Computed properties of FeCu (P4/mmm)

This crystal was derived from Cu (Fm-3m) by making a 3 + 3 superlattice of Cu and Ni (001) planes, then replacing Ni by Fe.

We optimised the atoms and lattice with plane-wave PBEsol in VASP, keeping the symmetry. For comparison we relaxed it with the machine-learned potential PET-OMat-S.

Computing times, on virtual CPUs of a shared server
Method | k-points | One run
PBEsol (VASP) | 14×14×3 | 2.8 min on 2 CPUs
r2SCAN (VASP) | 14×14×3 | 5.4 min on 4 CPUs
PET-OMat-S | n/a | under 1 s on 1 CPU
One run is the wall time to compute the 6-atom cell from scratch, at fixed geometry with those k-points, plus any analysis of its bands, orbitals and charges, which differs between methods.

A machine-learned potential finds that this structure, once disturbed, distorts and gains at least 20 meV per atom. The density of states is a broadened average over interpolated bands, and can be 20% or more from the value at the Fermi level itself. Bulk FeCu was computed with parallel spins. At its relaxed geometry under PBEsol, the lower of two antiparallel starts ends within 15 meV per magnetic atom, so the true order is left open.

Property | PBEsol | PET-OMat-S
Formation energy (eV/atom) | 0.092 | 0.087
Spin moment per atom (μB) | 1.22 | n/a
Volume per atom (Å³) | 11.26 | 11.82
Density of states at E_F (states/eV per atom) | 0.65 | n/a

It has no band gap in PBEsol, and the states at the Fermi level are mainly Fe d.

The measured saturation moment per atom is 1.162 μB (Jiang et al., 1994; on samples of about this composition whose sites are disordered; it includes the orbital moment), while PBEsol gives 1.22 μB. The measured formation enthalpy is 0.1347 eV/atom (Ma et al., 1993; on samples of about this composition whose sites are disordered; it is an enthalpy at finite temperature), while PBEsol gives 0.092 eV/atom. The measured ordered moment of Fe is 2.35 μB (Jiang et al., 1994; on samples of about this composition whose sites are disordered; it includes the orbital moment), while PBEsol gives 2.40 μB.

At 0 K, PET-OMat-S finds it unstable against strain. In PBEsol it is unstable against its elements.

data_FeCu
_symmetry_space_group_name_H-M 'P4/mmm'
_symmetry_Int_Tables_number 123
_cell_length_a 2.444
_cell_length_b 2.444
_cell_length_c 11.314
_cell_angle_alpha 90
_cell_angle_beta 90
_cell_angle_gamma 90
loop_
_atom_site_label
_atom_site_fract_x
_atom_site_fract_y
_atom_site_fract_z
Fe1 0 0 0.3307
Cu1 0 0 0
Cu2 0.5 0.5 0.1648
Fe2 0.5 0.5 0.5